Trigonal Nb2MoN3 from first principles

This crystal was derived from Nb2WN3 (R32; itself made from NbN by substitution) by replacing W by Mo.

Method
The geometry is from PBEsol (our DFT code, 420 eV cutoff) under symmetry constraints. Values from the machine-learned potential MACE-MPA-0 and rVV10 (VASP) follow a separate relaxation.

Computing times, on virtual CPUs of a shared Intel Xeon (Granite Rapids) server
Method | k-points | One run
PBEsol (our DFT code) | 9×9×9 | 40 s on 1 CPU
rVV10 (VASP) | 9×9×9 | not given
r2SCAN (our DFT code) | 9×9×9 | 36 s on 1 CPU
MACE-MPA-0 | n/a | under 1 s on 1 CPU
One run is the wall time to compute the 6-atom cell from scratch, at fixed geometry with those k-points, plus any analysis of its bands, orbitals and charges, which differs between methods.

The plasma energy is the unscreened one, from the bands' slopes on the Fermi surface, which was sampled on a fine grid of its own, and not on the k-mesh. It is not the plasmon's energy, which is shifted by transitions between bands. Among metals that have been measured, Drude fits to optical data mostly come within 10% of such values for simple and noble metals. They are up to about 40% lower for transition metals and their compounds, and lower still for strongly correlated ones. The mean over directions is a root mean square. The resistivity is only the part that phonons cause in a perfect, ordered crystal, by the Boltzmann equation with harmonic phonons and no thermal expansion. In tests, half of 39 compounds measured 1.2 to 2 times PBEsol's, in part from their defects. A third measured more, carbides often several times as much, and a few somewhat less. The mean over directions is the inverse of the mean conductivity, and is near a polycrystal's value.

Structure
Trigonal, R32 (No. 155, hexagonal axes), with a = 5.038 Å, c = 8.506 Å
N 9d (0, 0.6669, 0)
Nb 6c (0, 0, 0.167)
Mo 3b (0, 0, 1/2)

Stability
At 0 K, PBEsol finds no imaginary vibration in a supercell of 162 atoms.

Properties
Property | PBEsol | MACE-MPA-0 | rVV10
Formation energy (eV/atom) | −1.073 | −0.831 | −0.944
Volume per atom (Å³) | 10.39 | 10.61 | 10.96
Resistivity from phonons at 300 K (mean over directions), in μΩ cm | 21.7 | n/a | n/a
Drude plasma energy (mean over directions), in eV | 4.53 | n/a | n/a

It has no band gap in PBEsol, and the states at the Fermi level are mainly Nb d and Mo d.